Relaxed structures: SiO2

The amount of B in SiO2 was varied, by putting it in place of one Si atom in cells of 27 and 18 atoms. In each cell the atoms and the lattice relaxed.

B substituting for Si in SiO2 (P3121), 11.1% B, spin-polarized, relaxed in PBE (VASP):
27
Lattice="-2.5089 -4.3445 5.4407 4.9568 0.0473 5.4503 -2.4291 4.3007 5.4426" pbc="T T T"
Si -1.087 2.057 3.606
O 0.326 1.82 4.368
O 0.062 -1.99 4.716
B -1.202 -2.123 5.434
O -1.616 -0.814 5.952
O 3.252 -0.69 6.134
O -1.122 -3.062 6.565
O 1.412 1.135 6.683
Si -2.516 -0.093 7.097
Si 2.407 0.019 7.323
O -3.451 -1.143 7.908
O -1.162 3.35 7.996
O 1.517 -1.079 8.118
O -1.566 0.709 8.154
O 0.734 -3.566 8.444
O 3.439 0.703 8.367
Si -1.257 2.065 9.009
Si 1.335 -2.262 9.213
O 0.206 1.847 9.688
O 2.769 -2.623 9.92
O 2.736 2.582 10.12
O 0.294 -1.769 10.361
Si 1.301 2.266 10.809
Si -1.181 -2.044 10.992
O -1.708 -0.663 11.653
O 1.434 1.034 11.859
Si -2.663 0.082 12.74

B substituting for Si in SiO2 (P3121), 16.7% B, spin-polarized, relaxed in PBE (VASP):
18
Lattice="4.8937 0.0607 -0.0013 -2.3943 4.2685 0.0013 -0.0033 0.0019 10.9118" pbc="T T T"
B 1.28 2.217 0
O 0.917 3.424 0.744
O 1.483 1.105 0.93
Si -0.037 4.273 1.745
O -1.053 3.27 2.529
O 3.289 0.753 2.852
Si -1.114 2.048 3.599
O 0.35 1.764 4.248
O 2.787 2.518 4.821
Si 1.313 2.278 5.456
O 0.784 3.674 6.091
O 1.35 1.187 6.664
Si 2.327 0.061 7.313
O -0.996 3.227 8.06
O 3.355 0.725 8.383
Si 3.716 2.107 9.166
O 0.212 1.839 9.982
O 2.504 2.508 10.168
